Relaxed structures: GeSi13

The amount of P in GeSi13 was varied, by putting it in place of one Si atom (site 8 of 13) in cells of 28 and 14 atoms. In each cell the atoms and the lattice relaxed.

GeSi13 (Cm), relaxed in r2SCAN (VASP):
{"group": "Cm", "cell": {"a": 16.805, "b": 3.858, "c": 9.444, "beta": 111.99}, "sites": [["Ge", "2a", 0.0715, 0.5, 0.9642], ["Si", "2a", 0.0002, 0, 0.2519], ["Si", "2a", 0.0717, 0.5, 0.2183], ["Si", "2a", 0.1427, 0, 0.6771], ["Si", "2a", 0.145, 0, 0.9273], ["Si", "2a", 0.214, 0.5, 0.6422], ["Si", "2a", 0.2148, 0.5, 0.3932], ["Si", "2a", 0.2855, 0, 0.3561], ["Si", "2a", 0.2867, 0, 0.1072], ["Si", "2a", 0.3564, 0.5, 0.8212], ["Si", "2a", 0.3579, 0.5, 0.0721], ["Si", "2a", 0.4264, 0, 0.7833], ["Si", "2a", 0.4279, 0, 0.5352], ["Si", "2a", 0.4994, 0.5, 0.5009]]}

P substituting for Si (site 8 of 13) in GeSi13 (Cm), 3.85% P, relaxed in r2SCAN (VASP):
28
Lattice="-0.0071 -7.7538 -0.012 8.3355 1.9462 0.0136 -3.5014 -3.8666 8.6953" pbc="T T T"
Si 5.702 -5.811 0.624
Si 5.733 -1.933 0.639
Si 4.424 -3.87 0.946
Si 4.422 0.004 0.943
Si 0.403 -5.826 1.904
Si 0.405 -1.923 1.905
Si 7.429 -5.804 2.2
P -0.863 -3.873 2.18
Si 3.461 -7.746 3.075
Si 3.495 -3.869 3.098
Si 2.188 -5.793 3.43
Si 2.188 -1.944 3.429
Si 6.57 -1.924 4.342
Si 6.554 -5.804 4.364
Si 5.246 -7.741 4.615
Si 5.266 -3.863 4.631
Si 1.31 -5.808 5.61
Si 1.312 -1.926 5.602
Si 0.003 -7.744 5.881
Si 0.011 -3.866 5.883
Si 4.379 -7.755 6.801
Si 4.372 -3.848 6.805
Si 3.106 -5.803 7.139
Si 3.075 -1.922 7.149
Si -0.819 -7.731 8.069
Si -0.842 -3.878 8.081
Ge -2.176 -9.667 8.388
Ge -2.193 -5.818 8.386

P substituting for Si (site 8 of 13) in GeSi13 (Cm), 3.85% P, relaxed in PBEsol (VASP):
28
Lattice="-0.009 -7.7561 -0.015 8.3216 1.9488 0.0163 -3.4943 -3.8652 8.6815" pbc="T T T"
Si 5.69 -5.812 0.622
Si 5.728 -1.932 0.64
Si 4.42 -3.869 0.944
Si 4.418 0.004 0.941
Si 0.4 -5.824 1.901
Si 0.402 -1.926 1.904
Si 7.414 -5.803 2.198
P -0.86 -3.874 2.175
Si 3.446 -7.747 3.065
Si 3.488 -3.868 3.092
Si 2.184 -5.79 3.427
Si 2.185 -1.945 3.426
Si 6.558 -1.92 4.334
Si 6.538 -5.804 4.36
Si 5.232 -7.74 4.601
Si 5.258 -3.859 4.622
Si 1.306 -5.807 5.605
Si 1.309 -1.924 5.597
Si 0.002 -7.744 5.867
Si 0.01 -3.864 5.873
Si 4.375 -7.756 6.79
Si 4.365 -3.843 6.794
Si 3.106 -5.802 7.126
Si 3.073 -1.918 7.141
Si -0.815 -7.729 8.055
Si -0.841 -3.879 8.071
Ge -2.168 -9.666 8.375
Ge -2.19 -5.819 8.374

P substituting for Si (site 8 of 13) in GeSi13 (Cm), 7.69% P, relaxed in r2SCAN (VASP):
14
Lattice="0 -3.8557 0 -8.3303 -1.9279 0.0101 3.5181 0 -8.6849" pbc="T T T"
Si 0.918 -3.856 -8.052
Si -0.38 -1.928 -7.729
Si -4.432 -3.856 -6.769
P -5.696 -1.928 -6.486
Si -1.359 -1.928 -5.607
Si -2.653 -3.856 -5.241
Si 1.745 -3.856 -4.359
Si 0.431 -1.928 -4.095
Si -3.511 -3.856 -3.064
Si -4.817 -1.928 -2.798
Si -0.432 -1.928 -1.911
Si -1.718 -3.856 -1.55
Si -5.648 -1.928 -0.606
Ge -7.013 -3.856 -0.286

P substituting for Si (site 8 of 13) in GeSi13 (Cm), 7.69% P, relaxed in PBEsol (VASP):
14
Lattice="0 -3.854 0 -8.3217 -1.927 0.0121 3.5165 0 -8.6742" pbc="T T T"
Si 0.922 -3.854 -8.041
Si -0.373 -1.927 -7.718
Si -4.427 -3.854 -6.758
P -5.689 -1.927 -6.475
Si -1.365 -1.927 -5.603
Si -2.652 -3.854 -5.228
Si 1.74 -3.854 -4.357
Si 0.428 -1.927 -4.098
Si -3.508 -3.854 -3.052
Si -4.814 -1.927 -2.795
Si -0.426 -1.927 -1.911
Si -1.71 -3.854 -1.546
Si -5.641 -1.927 -0.602
Ge -7.002 -3.854 -0.283
